Relaxed structures: Li4Co3OF8

Biaxial strain was applied to Li4Co3OF8 in the (100) plane. Positive strain is tensile. Indices refer to the conventional cell of the ordered crystal (Cm). The atoms and the rest of the lattice relaxed, so that the only stress is the imposed one.

Li4Co3OF8 (Cm), spin-polarized, relaxed in r2SCAN:
{"group": "Cm", "cell": {"a": 9.6, "b": 2.821, "c": 11.287, "beta": 101.65}, "sites": [["Co", "2a", 0.0726, 0.5, 0.2985], ["Co", "2a", 0.2347, 0, 0.8765], ["Co", "2a", 0.4229, 0, 0.7306], ["F", "2a", 0.0179, 0.5, 0.4764], ["F", "2a", 0.0822, 0, 0.711], ["F", "2a", 0.1181, 0.5, 0.952], ["F", "2a", 0.1279, 0, 0.1687], ["F", "2a", 0.2151, 0, 0.3927], ["F", "2a", 0.3121, 0.5, 0.5984], ["F", "2a", 0.3648, 0, 0.0528], ["F", "2a", 0.4139, 0.5, 0.275], ["Li", "2a", 0.1522, 0, 0.5544], ["Li", "2a", 0.2699, 0.5, 0.1283], ["Li", "2a", 0.3705, 0.5, 0.4419], ["Li", "2a", 0.4895, 0.5, 0.0069], ["O", "2a", 0.3632, 0.5, 0.8354]]}

Li4Co3OF8 (Cm), -2% biaxial strain in the (100) plane, spin-polarized, relaxed in r2SCAN:
{"group": "Cm", "cell": {"a": 9.733, "b": 2.764, "c": 11.062, "beta": 101.19}, "sites": [["Co", "2a", 0.0723, 0.5, 0.2991], ["Co", "2a", 0.2343, 0, 0.876], ["Co", "2a", 0.4245, 0, 0.7297], ["F", "2a", 0.019, 0.5, 0.4777], ["F", "2a", 0.0833, 0, 0.7098], ["F", "2a", 0.1157, 0.5, 0.9507], ["F", "2a", 0.1266, 0, 0.1674], ["F", "2a", 0.2165, 0, 0.3928], ["F", "2a", 0.3124, 0.5, 0.5977], ["F", "2a", 0.3632, 0, 0.0542], ["F", "2a", 0.4136, 0.5, 0.2751], ["Li", "2a", 0.1537, 0, 0.5551], ["Li", "2a", 0.2694, 0.5, 0.1297], ["Li", "2a", 0.3706, 0.5, 0.441], ["Li", "2a", 0.4879, 0.5, 0.0069], ["O", "2a", 0.3643, 0.5, 0.8367]]}

Li4Co3OF8 (Cm), -2% biaxial strain in the (100) plane, spin-polarized, relaxed in PBEsol:
{"group": "Cm", "cell": {"a": 9.726, "b": 2.759, "c": 11.029, "beta": 100.71}, "sites": [["Co", "2a", 0.0723, 0.5, 0.2999], ["Co", "2a", 0.2359, 0, 0.8709], ["Co", "2a", 0.419, 0, 0.7306], ["F", "2a", 0.0176, 0.5, 0.4772], ["F", "2a", 0.0822, 0, 0.7107], ["F", "2a", 0.1206, 0.5, 0.9517], ["F", "2a", 0.1269, 0, 0.1685], ["F", "2a", 0.2167, 0, 0.3938], ["F", "2a", 0.3104, 0.5, 0.5998], ["F", "2a", 0.3632, 0, 0.0513], ["F", "2a", 0.4144, 0.5, 0.274], ["Li", "2a", 0.151, 0, 0.5558], ["Li", "2a", 0.2694, 0.5, 0.1273], ["Li", "2a", 0.3694, 0.5, 0.4403], ["Li", "2a", 0.4906, 0.5, 0.0087], ["O", "2a", 0.3678, 0.5, 0.839]]}

Li4Co3OF8 (Cm), -1% biaxial strain in the (100) plane, spin-polarized, relaxed in r2SCAN:
{"group": "Cm", "cell": {"a": 9.665, "b": 2.792, "c": 11.175, "beta": 101.43}, "sites": [["Co", "2a", 0.0724, 0.5, 0.2988], ["Co", "2a", 0.2345, 0, 0.8763], ["Co", "2a", 0.4237, 0, 0.7301], ["F", "2a", 0.0184, 0.5, 0.477], ["F", "2a", 0.0827, 0, 0.7103], ["F", "2a", 0.1169, 0.5, 0.9514], ["F", "2a", 0.1272, 0, 0.1681], ["F", "2a", 0.2158, 0, 0.3928], ["F", "2a", 0.3123, 0.5, 0.5981], ["F", "2a", 0.3641, 0, 0.0535], ["F", "2a", 0.4137, 0.5, 0.2751], ["Li", "2a", 0.1529, 0, 0.5547], ["Li", "2a", 0.2696, 0.5, 0.129], ["Li", "2a", 0.3706, 0.5, 0.4414], ["Li", "2a", 0.4887, 0.5, 0.0069], ["O", "2a", 0.3638, 0.5, 0.836]]}

Li4Co3OF8 (Cm), -1% biaxial strain in the (100) plane, spin-polarized, relaxed in PBEsol:
{"group": "Cm", "cell": {"a": 9.653, "b": 2.787, "c": 11.142, "beta": 100.97}, "sites": [["Co", "2a", 0.0726, 0.5, 0.2996], ["Co", "2a", 0.2361, 0, 0.871], ["Co", "2a", 0.4179, 0, 0.7314], ["F", "2a", 0.0172, 0.5, 0.4765], ["F", "2a", 0.0814, 0, 0.7112], ["F", "2a", 0.1215, 0.5, 0.952], ["F", "2a", 0.1277, 0, 0.1691], ["F", "2a", 0.216, 0, 0.3938], ["F", "2a", 0.3104, 0.5, 0.6003], ["F", "2a", 0.364, 0, 0.0505], ["F", "2a", 0.4146, 0.5, 0.2741], ["Li", "2a", 0.1502, 0, 0.5557], ["Li", "2a", 0.2698, 0.5, 0.1266], ["Li", "2a", 0.3694, 0.5, 0.4407], ["Li", "2a", 0.4914, 0.5, 0.0086], ["O", "2a", 0.367, 0.5, 0.8382]]}

Li4Co3OF8 (Cm), +1% biaxial strain in the (100) plane, spin-polarized, relaxed in r2SCAN:
{"group": "Cm", "cell": {"a": 9.535, "b": 2.848, "c": 11.401, "beta": 101.85}, "sites": [["Co", "2a", 0.0727, 0.5, 0.2982], ["Co", "2a", 0.235, 0, 0.8768], ["Co", "2a", 0.4221, 0, 0.731], ["F", "2a", 0.0174, 0.5, 0.4758], ["F", "2a", 0.0817, 0, 0.7118], ["F", "2a", 0.1192, 0.5, 0.9526], ["F", "2a", 0.1284, 0, 0.1693], ["F", "2a", 0.2143, 0, 0.3925], ["F", "2a", 0.3119, 0.5, 0.5988], ["F", "2a", 0.3655, 0, 0.052], ["F", "2a", 0.4141, 0.5, 0.275], ["Li", "2a", 0.1516, 0, 0.554], ["Li", "2a", 0.2701, 0.5, 0.1277], ["Li", "2a", 0.3705, 0.5, 0.4424], ["Li", "2a", 0.4903, 0.5, 0.0068], ["O", "2a", 0.3626, 0.5, 0.8347]]}

Li4Co3OF8 (Cm), +1% biaxial strain in the (100) plane, spin-polarized, relaxed in PBEsol:
{"group": "Cm", "cell": {"a": 9.512, "b": 2.843, "c": 11.367, "beta": 101.38}, "sites": [["Co", "2a", 0.0731, 0.5, 0.2992], ["Co", "2a", 0.2367, 0, 0.8713], ["Co", "2a", 0.4158, 0, 0.7331], ["F", "2a", 0.0164, 0.5, 0.4753], ["F", "2a", 0.0801, 0, 0.7127], ["F", "2a", 0.1233, 0.5, 0.9524], ["F", "2a", 0.1292, 0, 0.1701], ["F", "2a", 0.2144, 0, 0.3933], ["F", "2a", 0.31, 0.5, 0.6012], ["F", "2a", 0.3655, 0, 0.0488], ["F", "2a", 0.4154, 0.5, 0.2743], ["Li", "2a", 0.149, 0, 0.5555], ["Li", "2a", 0.2707, 0.5, 0.1256], ["Li", "2a", 0.3693, 0.5, 0.4417], ["Li", "2a", 0.4932, 0.5, 0.0084], ["O", "2a", 0.3654, 0.5, 0.8367]]}

Li4Co3OF8 (Cm), +2% biaxial strain in the (100) plane, spin-polarized, relaxed in r2SCAN:
{"group": "Cm", "cell": {"a": 9.473, "b": 2.877, "c": 11.514, "beta": 102.03}, "sites": [["Co", "2a", 0.0727, 0.5, 0.2979], ["Co", "2a", 0.2353, 0, 0.8771], ["Co", "2a", 0.4214, 0, 0.7316], ["F", "2a", 0.0169, 0.5, 0.4753], ["F", "2a", 0.0813, 0, 0.7128], ["F", "2a", 0.1203, 0.5, 0.9531], ["F", "2a", 0.1291, 0, 0.1698], ["F", "2a", 0.2135, 0, 0.3922], ["F", "2a", 0.3116, 0.5, 0.5991], ["F", "2a", 0.3661, 0, 0.0513], ["F", "2a", 0.4143, 0.5, 0.2749], ["Li", "2a", 0.1512, 0, 0.5535], ["Li", "2a", 0.2702, 0.5, 0.1272], ["Li", "2a", 0.3704, 0.5, 0.4428], ["Li", "2a", 0.4911, 0.5, 0.0069], ["O", "2a", 0.362, 0.5, 0.8341]]}

Li4Co3OF8 (Cm), +2% biaxial strain in the (100) plane, spin-polarized, relaxed in PBEsol:
{"group": "Cm", "cell": {"a": 9.444, "b": 2.871, "c": 11.479, "beta": 101.55}, "sites": [["Co", "2a", 0.0732, 0.5, 0.299], ["Co", "2a", 0.237, 0, 0.8715], ["Co", "2a", 0.4147, 0, 0.734], ["F", "2a", 0.0159, 0.5, 0.4747], ["F", "2a", 0.0795, 0, 0.7137], ["F", "2a", 0.1242, 0.5, 0.9525], ["F", "2a", 0.13, 0, 0.1704], ["F", "2a", 0.2135, 0, 0.3929], ["F", "2a", 0.3097, 0.5, 0.6016], ["F", "2a", 0.3662, 0, 0.0479], ["F", "2a", 0.4158, 0.5, 0.2744], ["Li", "2a", 0.1486, 0, 0.5555], ["Li", "2a", 0.2711, 0.5, 0.1251], ["Li", "2a", 0.3693, 0.5, 0.4421], ["Li", "2a", 0.4941, 0.5, 0.0083], ["O", "2a", 0.3646, 0.5, 0.836]]}

Li4Co3OF8 (Cm), +2% biaxial strain in the (100) plane, other dimensions held, spin-polarized, relaxed in r2SCAN:
{"group": "Cm", "cell": {"a": 9.607, "b": 2.877, "c": 11.514, "beta": 101.87}, "sites": [["Co", "2a", 0.0737, 0.5, 0.2984], ["Co", "2a", 0.2345, 0, 0.8766], ["Co", "2a", 0.4207, 0, 0.7321], ["F", "2a", 0.0178, 0.5, 0.4752], ["F", "2a", 0.0795, 0, 0.7137], ["F", "2a", 0.1195, 0.5, 0.9516], ["F", "2a", 0.1293, 0, 0.1699], ["F", "2a", 0.2137, 0, 0.3922], ["F", "2a", 0.312, 0.5, 0.5992], ["F", "2a", 0.365, 0, 0.0508], ["F", "2a", 0.4167, 0.5, 0.2751], ["Li", "2a", 0.1515, 0, 0.5537], ["Li", "2a", 0.2715, 0.5, 0.1279], ["Li", "2a", 0.3713, 0.5, 0.4429], ["Li", "2a", 0.4901, 0.5, 0.0062], ["O", "2a", 0.3605, 0.5, 0.8341]]}

Li4Co3OF8 (Cm), +2% biaxial strain in the (100) plane, other dimensions held, spin-polarized, relaxed in PBEsol:
{"group": "Cm", "cell": {"a": 9.588, "b": 2.871, "c": 11.479, "beta": 101.41}, "sites": [["Co", "2a", 0.0742, 0.5, 0.2995], ["Co", "2a", 0.2363, 0, 0.871], ["Co", "2a", 0.4138, 0, 0.7343], ["F", "2a", 0.0167, 0.5, 0.4746], ["F", "2a", 0.0778, 0, 0.7147], ["F", "2a", 0.1238, 0.5, 0.9513], ["F", "2a", 0.1303, 0, 0.1705], ["F", "2a", 0.2137, 0, 0.3929], ["F", "2a", 0.3101, 0.5, 0.6017], ["F", "2a", 0.3654, 0, 0.0474], ["F", "2a", 0.4184, 0.5, 0.2744], ["Li", "2a", 0.1486, 0, 0.5557], ["Li", "2a", 0.2721, 0.5, 0.1256], ["Li", "2a", 0.3701, 0.5, 0.4421], ["Li", "2a", 0.4933, 0.5, 0.008], ["O", "2a", 0.363, 0.5, 0.8359]]}
